Relaxed structures: BaSrCuO2Se

Biaxial strain was applied to BaSrCuO2Se in the (001) plane. Positive strain is tensile. The atoms and the rest of the lattice relaxed, so that the only stress is the imposed one.

BaSrCuO2Se (I4/mmm), relaxed in r2SCAN+SOC:
{"group": "I4/mmm", "cell": {"a": 5.614, "c": 14.491}, "sites": [["Ba", "4e", 0, 0, 0.3775], ["Cu", "4d", 0, 0.5, 0.25], ["O", "8f", 0.25, 0.25, 0.25], ["Se", "4c", 0, 0.5, 0], ["Sr", "4e", 0, 0, 0.1339]]}

BaSrCuO2Se (I4/mmm), relaxed in HSEsol:
{"group": "I4/mmm", "cell": {"a": 5.555, "c": 14.242}, "sites": [["Ba", "4e", 0, 0, 0.3778], ["Cu", "4d", 0, 0.5, 0.25], ["O", "8f", 0.25, 0.25, 0.25], ["Se", "4c", 0, 0.5, 0], ["Sr", "4e", 0, 0, 0.1331]]}

BaSrCuO2Se (I4/mmm), +0.5% biaxial strain in the (001) plane, relaxed in r2SCAN:
{"group": "I4/mmm", "cell": {"a": 5.643, "c": 14.444}, "sites": [["Ba", "4e", 0, 0, 0.3775], ["Cu", "4d", 0, 0.5, 0.25], ["O", "8f", 0.25, 0.25, 0.25], ["Se", "4c", 0, 0.5, 0], ["Sr", "4e", 0, 0, 0.1339]]}

BaSrCuO2Se (I4/mmm), +0.5% biaxial strain in the (001) plane, relaxed in PBEsol:
{"group": "I4/mmm", "cell": {"a": 5.596, "c": 14.261}, "sites": [["Ba", "4e", 0, 0, 0.3775], ["Cu", "4d", 0, 0.5, 0.25], ["O", "8f", 0.25, 0.25, 0.25], ["Se", "4c", 0, 0.5, 0], ["Sr", "4e", 0, 0, 0.1339]]}

BaSrCuO2Se (I4/mmm), +0.5% biaxial strain in the (001) plane, relaxed in r2SCAN+SOC:
{"group": "I4/mmm", "cell": {"a": 5.642, "c": 14.454}, "sites": [["Ba", "4e", 0, 0, 0.3774], ["Cu", "4d", 0, 0.5, 0.25], ["O", "8f", 0.25, 0.25, 0.25], ["Se", "4c", 0, 0.5, 0], ["Sr", "4e", 0, 0, 0.1342]]}

BaSrCuO2Se (I4/mmm), +0.5% biaxial strain in the (001) plane, relaxed in HSE06:
{"group": "I4/mmm", "cell": {"a": 5.647, "c": 14.394}, "sites": [["Ba", "4e", 0, 0, 0.3772], ["Cu", "4d", 0, 0.5, 0.25], ["O", "8f", 0.25, 0.25, 0.25], ["Se", "4c", 0, 0.5, 0], ["Sr", "4e", 0, 0, 0.1336]]}

BaSrCuO2Se (I4/mmm), +1% biaxial strain in the (001) plane, relaxed in r2SCAN:
{"group": "I4/mmm", "cell": {"a": 5.671, "c": 14.407}, "sites": [["Ba", "4e", 0, 0, 0.3773], ["Cu", "4d", 0, 0.5, 0.25], ["O", "8f", 0.25, 0.25, 0.25], ["Se", "4c", 0, 0.5, 0], ["Sr", "4e", 0, 0, 0.1342]]}

BaSrCuO2Se (I4/mmm), +1% biaxial strain in the (001) plane, relaxed in PBEsol:
{"group": "I4/mmm", "cell": {"a": 5.624, "c": 14.222}, "sites": [["Ba", "4e", 0, 0, 0.3773], ["Cu", "4d", 0, 0.5, 0.25], ["O", "8f", 0.25, 0.25, 0.25], ["Se", "4c", 0, 0.5, 0], ["Sr", "4e", 0, 0, 0.1342]]}

BaSrCuO2Se (I4/mmm), +1% biaxial strain in the (001) plane, relaxed in r2SCAN+SOC:
{"group": "I4/mmm", "cell": {"a": 5.67, "c": 14.417}, "sites": [["Ba", "4e", 0, 0, 0.3772], ["Cu", "4d", 0, 0.5, 0.25], ["O", "8f", 0.25, 0.25, 0.25], ["Se", "4c", 0, 0.5, 0], ["Sr", "4e", 0, 0, 0.1345]]}

BaSrCuO2Se (I4/mmm), +1% biaxial strain in the (001) plane, relaxed in HSE06:
{"group": "I4/mmm", "cell": {"a": 5.675, "c": 14.359}, "sites": [["Ba", "4e", 0, 0, 0.377], ["Cu", "4d", 0, 0.5, 0.25], ["O", "8f", 0.25, 0.25, 0.25], ["Se", "4c", 0, 0.5, 0], ["Sr", "4e", 0, 0, 0.1338]]}

BaSrCuO2Se (I4/mmm), +1.5% biaxial strain in the (001) plane, relaxed in r2SCAN:
{"group": "I4/mmm", "cell": {"a": 5.699, "c": 14.371}, "sites": [["Ba", "4e", 0, 0, 0.3771], ["Cu", "4d", 0, 0.5, 0.25], ["O", "8f", 0.25, 0.25, 0.25], ["Se", "4c", 0, 0.5, 0], ["Sr", "4e", 0, 0, 0.1344]]}

BaSrCuO2Se (I4/mmm), +1.5% biaxial strain in the (001) plane, relaxed in PBEsol:
{"group": "I4/mmm", "cell": {"a": 5.652, "c": 14.184}, "sites": [["Ba", "4e", 0, 0, 0.3771], ["Cu", "4d", 0, 0.5, 0.25], ["O", "8f", 0.25, 0.25, 0.25], ["Se", "4c", 0, 0.5, 0], ["Sr", "4e", 0, 0, 0.1345]]}

BaSrCuO2Se (I4/mmm), +1.5% biaxial strain in the (001) plane, relaxed in r2SCAN+SOC:
{"group": "I4/mmm", "cell": {"a": 5.698, "c": 14.381}, "sites": [["Ba", "4e", 0, 0, 0.377], ["Cu", "4d", 0, 0.5, 0.25], ["O", "8f", 0.25, 0.25, 0.25], ["Se", "4c", 0, 0.5, 0], ["Sr", "4e", 0, 0, 0.1347]]}

BaSrCuO2Se (I4/mmm), +1.5% biaxial strain in the (001) plane, relaxed in HSE06:
{"group": "I4/mmm", "cell": {"a": 5.703, "c": 14.325}, "sites": [["Ba", "4e", 0, 0, 0.3769], ["Cu", "4d", 0, 0.5, 0.25], ["O", "8f", 0.25, 0.25, 0.25], ["Se", "4c", 0, 0.5, 0], ["Sr", "4e", 0, 0, 0.134]]}

BaSrCuO2Se (I4/mmm), +1.5% biaxial strain in the (001) plane, relaxed in HSEsol:
{"group": "I4/mmm", "cell": {"a": 5.638, "c": 14.121}, "sites": [["Ba", "4e", 0, 0, 0.3775], ["Cu", "4d", 0, 0.5, 0.25], ["O", "8f", 0.25, 0.25, 0.25], ["Se", "4c", 0, 0.5, 0], ["Sr", "4e", 0, 0, 0.1336]]}

BaSrCuO2Se (I4/mmm), +1.5% biaxial strain in the (001) plane, other dimensions held, relaxed in r2SCAN:
{"group": "I4/mmm", "cell": {"a": 5.699, "c": 14.483}, "sites": [["Ba", "4e", 0, 0, 0.3769], ["Cu", "4d", 0, 0.5, 0.25], ["O", "8f", 0.25, 0.25, 0.25], ["Se", "4c", 0, 0.5, 0], ["Sr", "4e", 0, 0, 0.1351]]}

BaSrCuO2Se (I4/mmm), +1.5% biaxial strain in the (001) plane, other dimensions held, relaxed in PBEsol:
{"group": "I4/mmm", "cell": {"a": 5.652, "c": 14.3}, "sites": [["Ba", "4e", 0, 0, 0.3768], ["Cu", "4d", 0, 0.5, 0.25], ["O", "8f", 0.25, 0.25, 0.25], ["Se", "4c", 0, 0.5, 0], ["Sr", "4e", 0, 0, 0.1351]]}

BaSrCuO2Se (I4/mmm), +1.5% biaxial strain in the (001) plane, other dimensions held, relaxed in r2SCAN+SOC:
{"group": "I4/mmm", "cell": {"a": 5.698, "c": 14.491}, "sites": [["Ba", "4e", 0, 0, 0.3768], ["Cu", "4d", 0, 0.5, 0.25], ["O", "8f", 0.25, 0.25, 0.25], ["Se", "4c", 0, 0.5, 0], ["Sr", "4e", 0, 0, 0.1354]]}

BaSrCuO2Se (I4/mmm), +1.5% biaxial strain in the (001) plane, other dimensions held, relaxed in HSE06:
{"group": "I4/mmm", "cell": {"a": 5.703, "c": 14.431}, "sites": [["Ba", "4e", 0, 0, 0.3767], ["Cu", "4d", 0, 0.5, 0.25], ["O", "8f", 0.25, 0.25, 0.25], ["Se", "4c", 0, 0.5, 0], ["Sr", "4e", 0, 0, 0.1345]]}
